Relaxed structures: AgCuZnGeTe4

In AgCuZnGeTe4, every Ge atom was replaced by Si, Sn or Pb. Each began in the structure of AgCuZnGeTe4, and the atoms and the lattice relaxed within its symmetry.

AgCuZnGeTe4 (I-4), relaxed in r2SCAN+rVV10:
{"group": "I-4", "cell": {"a": 6.096, "c": 12.207}, "sites": [["Ag", "2a", 0, 0, 0], ["Cu", "2b", 0, 0, 0.5], ["Ge", "2c", 0, 0.5, 0.25], ["Te", "8g", 0.2346, 0.2393, 0.3764], ["Zn", "2d", 0, 0.5, 0.75]]}

AgCuZnSiTe4 (I-4), relaxed in r2SCAN:
{"group": "I-4", "cell": {"a": 6.072, "c": 12.245}, "sites": [["Ag", "2a", 0, 0, 0], ["Cu", "2b", 0, 0, 0.5], ["Si", "2c", 0, 0.5, 0.25], ["Te", "8g", 0.2274, 0.2466, 0.3732], ["Zn", "2d", 0, 0.5, 0.75]]}

AgCuZnSnTe4 (I-4), relaxed in PBEsol:
{"group": "I-4", "cell": {"a": 6.192, "c": 12.32}, "sites": [["Ag", "2a", 0, 0, 0], ["Cu", "2b", 0, 0, 0.5], ["Sn", "2c", 0, 0.5, 0.25], ["Te", "8g", 0.2257, 0.7514, 0.6176], ["Zn", "2d", 0, 0.5, 0.75]]}

AgCuZnPbTe4 (I-4), relaxed in PBEsol:
{"group": "I-4", "cell": {"a": 6.275, "c": 12.299}, "sites": [["Ag", "2a", 0, 0, 0], ["Cu", "2b", 0, 0, 0.5], ["Pb", "2c", 0, 0.5, 0.25], ["Te", "8g", 0.216, 0.7419, 0.6138], ["Zn", "2d", 0, 0.5, 0.75]]}

AgCuZnPbTe4 (I-4), relaxed in r2SCAN+rVV10:
{"group": "I-4", "cell": {"a": 6.294, "c": 12.356}, "sites": [["Ag", "2a", 0, 0, 0], ["Cu", "2b", 0, 0, 0.5], ["Pb", "2c", 0, 0.5, 0.25], ["Te", "8g", 0.2165, 0.7438, 0.6152], ["Zn", "2d", 0, 0.5, 0.75]]}

AgCuZnSnTe4 (I-4), held on the lattice of AgCuZnGeTe4, relaxed in r2SCAN:
{"group": "I-4", "cell": {"a": 6.13, "c": 12.29}, "sites": [["Ag", "2a", 0, 0, 0], ["Cu", "2b", 0, 0, 0.5], ["Sn", "2c", 0, 0.5, 0.25], ["Te", "8g", 0.2259, 0.7528, 0.6193], ["Zn", "2d", 0, 0.5, 0.75]]}

AgCuZnSnTe4 (I-4), held on the lattice of AgCuZnGeTe4, relaxed in PBEsol:
{"group": "I-4", "cell": {"a": 6.094, "c": 12.112}, "sites": [["Ag", "2a", 0, 0, 0], ["Cu", "2b", 0, 0, 0.5], ["Sn", "2c", 0, 0.5, 0.25], ["Te", "8g", 0.2248, 0.7505, 0.6176], ["Zn", "2d", 0, 0.5, 0.75]]}
